Relaxed structures: Rh2CuAl8

In Rh2CuAl8, one Al atom in 24 (13-fold site) was replaced by Si or Ge. All runs used one cell of 33 atoms, in which the atoms and the lattice relaxed.

Si substituting for Al (13-fold site) in Rh2CuAl8 (C2/m), 1 in 24, relaxed in r2SCAN:
33
Lattice="-0.6157 -0.0081 -6.9537 -0.3056 6.7889 -3.4689 10.0752 -0.0008 -3.4978" pbc="T T T"
Al 7.587 5.398 -12.168
Al 8.49 2.411 -11.299
Rh 2.54 4.594 -10.411
Cu -0.885 6.766 -10.388
Al 3.529 2.36 -9.617
Al 6.997 4.369 -9.591
Al 8.968 6.776 -9.286
Al 7.882 1.396 -8.7
Al 4.424 5.396 -8.728
Al 3.351 -0.009 -8.098
Al 6.8 6.781 -8.098
Al 5.329 2.409 -7.835
Si 1.882 4.392 -7.782
Al 8.797 4.382 -7.795
Cu 6.309 -0.003 -6.981
Rh 2.812 2.212 -7.006
Rh 6.283 4.604 -6.962
Cu 2.804 6.745 -6.987
Rh -0.552 4.604 -6.942
Al 0.348 2.388 -6.084
Al 7.278 2.412 -6.108
Al 3.8 4.372 -6.115
Al 2.293 0.016 -5.878
Al 4.715 1.38 -5.262
Al 1.266 5.396 -5.174
Al 0.202 0.027 -4.567
Al 5.645 4.375 -4.351
Al 2.176 2.412 -4.341
Rh 6.626 2.181 -3.5
Rh -0.306 2.192 -3.446
Al 0.696 4.355 -2.561
Al 6.112 0.007 -2.374
Al 1.573 1.376 -1.745

Si substituting for Al (13-fold site) in Rh2CuAl8 (C2/m), 1 in 24, relaxed in PBEsol:
33
Lattice="-0.604 -0.0062 -6.9252 -0.3007 6.8071 -3.4566 10.0828 -0.0011 -3.5012" pbc="T T T"
Al 7.609 5.42 -12.135
Al 8.509 2.431 -11.27
Rh 2.555 4.613 -10.375
Cu -0.877 6.788 -10.353
Al 3.541 2.395 -9.579
Al 7.011 4.368 -9.565
Al 8.965 6.795 -9.285
Al 7.898 1.391 -8.68
Al 4.439 5.416 -8.697
Al 3.377 -0.004 -8.063
Al 6.836 6.8 -8.064
Al 5.344 2.429 -7.811
Si 1.894 4.38 -7.76
Al 8.813 4.379 -7.784
Cu 6.325 -0.003 -6.961
Rh 2.825 2.217 -6.98
Cu 2.816 6.766 -6.961
Rh -0.544 4.618 -6.918
Rh 6.297 4.619 -6.946
Al 0.357 2.41 -6.063
Al 7.288 2.431 -6.098
Al 3.81 4.376 -6.097
Al 2.3 0.017 -5.861
Al 4.727 1.379 -5.244
Al 1.275 5.415 -5.165
Al 0.233 0.023 -4.545
Al 2.184 2.434 -4.329
Al 5.653 4.372 -4.344
Rh 6.63 2.185 -3.496
Rh -0.301 2.194 -3.437
Al 0.698 4.351 -2.56
Al 6.099 0.005 -2.381
Al 1.574 1.381 -1.742

Si substituting for Al (13-fold site) in Rh2CuAl8 (C2/m), 1 in 24, relaxed in r2SCAN+SOC:
33
Lattice="-0.6165 -0.0084 -6.9524 -0.306 6.7894 -3.4681 10.0755 -0.0008 -3.496" pbc="T T T"
Al 7.586 5.398 -12.165
Al 3.046 6.78 -11.561
Al 8.49 2.412 -11.296
Rh 2.539 4.593 -10.408
Cu -0.887 6.766 -10.387
Al 3.528 2.36 -9.615
Al 6.997 4.369 -9.589
Al 8.969 6.777 -9.283
Al 7.881 1.396 -8.698
Al 4.423 5.396 -8.726
Al 6.799 6.782 -8.098
Al 5.328 2.41 -7.833
Si 1.881 4.392 -7.78
Al 8.797 4.382 -7.793
Cu 6.306 -0.003 -6.981
Rh 2.811 2.212 -7.004
Rh 6.282 4.604 -6.961
Cu 2.807 6.746 -6.984
Rh -0.553 4.604 -6.94
Al 0.347 2.388 -6.083
Al 7.278 2.412 -6.106
Al 3.8 4.372 -6.113
Al 2.292 0.015 -5.874
Al 4.715 1.38 -5.261
Al 1.266 5.396 -5.173
Al 0.2 0.027 -4.568
Al 2.175 2.411 -4.34
Al 5.645 4.375 -4.349
Rh 6.626 2.182 -3.499
Rh -0.306 2.193 -3.446
Al 0.696 4.355 -2.561
Al 6.112 0.007 -2.374
Al 1.573 1.375 -1.744

Ge substituting for Al (13-fold site) in Rh2CuAl8 (C2/m), 1 in 24, relaxed in r2SCAN:
33
Lattice="-0.6112 -0.001 -6.96 -0.3063 6.819 -3.4789 10.0937 -0.0015 -3.509" pbc="T T T"
Al 7.59 5.43 -12.19
Al 8.509 2.427 -11.318
Rh 2.566 4.627 -10.466
Cu -0.901 6.801 -10.397
Al 3.546 2.38 -9.64
Al 7.012 4.385 -9.611
Al 9.008 6.815 -9.298
Al 4.46 5.433 -8.767
Al 7.884 1.397 -8.718
Al 3.373 0.003 -8.093
Al 6.831 6.812 -8.124
Al 5.339 2.418 -7.849
Ge 1.897 4.445 -7.788
Al 8.81 4.396 -7.814
Cu 6.312 0.003 -7.007
Rh 2.832 2.192 -6.996
Rh 6.296 4.624 -6.986
Rh -0.596 4.634 -6.933
Al 0.338 2.401 -6.082
Al 7.293 2.423 -6.126
Al 3.824 4.38 -6.115
Al 2.293 0.018 -5.879
Al 4.733 1.379 -5.277
Al 1.263 5.434 -5.157
Al 0.173 0.027 -4.58
Al 5.67 4.384 -4.369
Al 2.182 2.427 -4.35
Cu 3.181 0.013 -3.519
Rh 6.639 2.183 -3.514
Rh -0.302 2.201 -3.449
Al 0.685 4.371 -2.572
Al 6.096 0.001 -2.41
Al 1.586 1.38 -1.745

Ge substituting for Al (13-fold site) in Rh2CuAl8 (C2/m), 1 in 24, relaxed in PBEsol:
33
Lattice="-0.5973 0.0009 -6.9284 -0.3017 6.8384 -3.4649 10.1008 -0.0041 -3.514" pbc="T T T"
Al 7.615 5.453 -12.154
Al 8.529 2.448 -11.288
Rh 2.582 4.646 -10.426
Cu -0.893 6.826 -10.361
Al 3.56 2.418 -9.598
Al 7.026 4.38 -9.581
Al 8.995 6.833 -9.304
Al 7.905 1.388 -8.695
Al 4.473 5.452 -8.73
Al 3.4 0.006 -8.057
Al 6.87 6.83 -8.081
Al 5.355 2.439 -7.823
Ge 1.909 4.431 -7.764
Al 8.825 4.39 -7.803
Cu 6.335 0.002 -6.981
Rh 2.848 2.196 -6.968
Rh 6.31 4.64 -6.966
Rh -0.586 4.65 -6.91
Al 0.35 2.428 -6.061
Al 7.303 2.443 -6.115
Al 3.835 4.38 -6.095
Al 2.306 0.017 -5.861
Al 4.747 1.375 -5.256
Al 1.271 5.456 -5.152
Al 0.215 0.024 -4.556
Al 5.678 4.379 -4.359
Al 2.191 2.451 -4.338
Cu 3.179 0.014 -3.504
Rh 6.642 2.183 -3.509
Rh -0.298 2.202 -3.441
Al 0.688 4.367 -2.572
Al 6.085 -0.002 -2.413
Al 1.584 1.384 -1.744

Ge substituting for Al (13-fold site) in Rh2CuAl8 (C2/m), 1 in 24, relaxed in r2SCAN+SOC:
33
Lattice="-0.6129 -0.0014 -6.9613 -0.3069 6.815 -3.4793 10.0951 -0.0013 -3.5074" pbc="T T T"
Al 7.59 5.423 -12.19
Al 8.509 2.426 -11.318
Rh 2.564 4.621 -10.467
Cu -0.899 6.797 -10.397
Al 3.545 2.378 -9.64
Al 7.011 4.383 -9.611
Al 9.01 6.811 -9.293
Al 4.458 5.429 -8.768
Al 7.885 1.401 -8.718
Al 3.375 0.001 -8.094
Al 6.827 6.809 -8.128
Al 5.338 2.417 -7.849
Ge 1.895 4.441 -7.788
Al 8.81 4.394 -7.813
Cu 6.309 0.003 -7.009
Rh 2.831 2.191 -6.997
Rh 6.297 4.62 -6.987
Rh -0.598 4.63 -6.932
Al 0.338 2.4 -6.083
Al 7.293 2.422 -6.126
Al 3.825 4.376 -6.116
Al 2.288 0.016 -5.881
Al 4.731 1.382 -5.276
Al 1.263 5.429 -5.157
Al 0.171 0.028 -4.578
Al 5.67 4.382 -4.369
Al 2.181 2.424 -4.35
Cu 3.18 0.012 -3.52
Rh 6.64 2.184 -3.514
Rh -0.303 2.202 -3.448
Al 0.685 4.369 -2.571
Al 6.099 0.002 -2.41
Al 1.587 1.38 -1.746
